Relaxed structures: AuAgO8Br2

In AuAgO8Br2, every Br atom was replaced by Cl or I. Each began in the structure of AuAgO8Br2, and the atoms and the lattice relaxed within its symmetry.

AuAgO8Cl2 (R3m), held on the lattice of AuAgO8Br2, relaxed in PBE+D3(BJ) (VASP):
{"group": "R3m", "cell": {"a": 6.418, "c": 26.306}, "sites": [["Ag", "3a", 0, 0, 0.8271], ["Au", "3a", 0, 0, 0.3209], ["Cl", "3a", 0, 0, 0.4853], ["Cl", "3a", 0, 0, 0.9826], ["O", "3a", 0, 0, 0.4303], ["O", "3a", 0, 0, 0.9277], ["O", "9b", 0.0852, 0.5426, 0.6699], ["O", "9b", 0.0861, 0.5431, 0.1721]]}
